Computed properties of Rb3O4F (I4/mmm)

The starting structure is a calculated one from the Alexandria database (agm006055800).

Our DFT code relaxed the cell in r2SCAN, with our DFT code's soft PAW datasets, plane waves to 500 eV, Gaussian smearing of 0.1 eV. A copy was also relaxed with the hybrid HSE06 (our DFT code), PBEsol (our DFT code) and the machine-learned potential SevenNet-l3i5.

Computing times, on virtual CPUs of a shared AMD EPYC server
Method | k-points | One run
r2SCAN (our DFT code) | 9×9×9 | 51 s on 1 CPU
PBEsol (our DFT code) | 9×9×9 | 31 s on 1 CPU
MS-B86bl (VASP) | 9×9×9 | not given
r2SCAN (our DFT code, second run) | 9×9×9 | 36 s on 1 CPU
HSE06 (our DFT code) | 7×7×7 | 36 s on 6 CPUs
HSEsol (our DFT code) | 7×7×7 | 32 s on 6 CPUs
SevenNet-l3i5 | n/a | under 1 s on 1 CPU
One run is the wall time to compute the 8-atom cell from scratch, at fixed geometry with those k-points, plus any analysis of its bands, orbitals and charges, which differs between methods.

HSE06 tends to make a metal's bands too wide and its moments too large, so a GGA is often nearer to measurement. The density of states is a broadened average over interpolated bands, and can be 20% or more from the value at the Fermi level itself.

data_Rb3O4F
_symmetry_space_group_name_H-M 'I4/mmm'
_symmetry_Int_Tables_number 139
_cell_length_a 4.055
_cell_length_b 4.055
_cell_length_c 19.686
_cell_angle_alpha 90
_cell_angle_beta 90
_cell_angle_gamma 90
loop_
_atom_site_label
_atom_site_fract_x
_atom_site_fract_y
_atom_site_fract_z
O1 0 0 0.1389
O2 0 0 0.2064
F1 0 0 0.5
Rb1 0 0 0
Rb2 0 0 0.3431

Formation energy (eV/atom): r2SCAN gives −1.297, HSE06 gives −1.014, PBEsol gives −1.262, SevenNet-l3i5 gives −1.305
Volume per atom (Å³): r2SCAN gives 20.23, HSE06 gives 20.72, PBEsol gives 19.83, SevenNet-l3i5 gives 21.76
Bulk modulus (GPa): HSE06 gives 22, PBEsol gives 24, SevenNet-l3i5 gives 19
Density of states at E_F (states/eV per atom): r2SCAN gives 1.44, HSE06 gives 1.06, PBEsol gives 1.36
Shear modulus (GPa): HSE06 gives 10, PBEsol gives 10, SevenNet-l3i5 gives 11
Debye temperature from elasticity (K): HSE06 gives 208, PBEsol gives 209, SevenNet-l3i5 gives 216

It has no band gap in r2SCAN, and the states at the Fermi level are mainly O p. It has none in HSE06 or HSEsol either.

At 0 K, r2SCAN finds no imaginary vibration at the zone centre, though the hybrid HSEsol in our DFT code finds it unstable, with imaginary vibration at the zone centre (down to 80i cm⁻¹).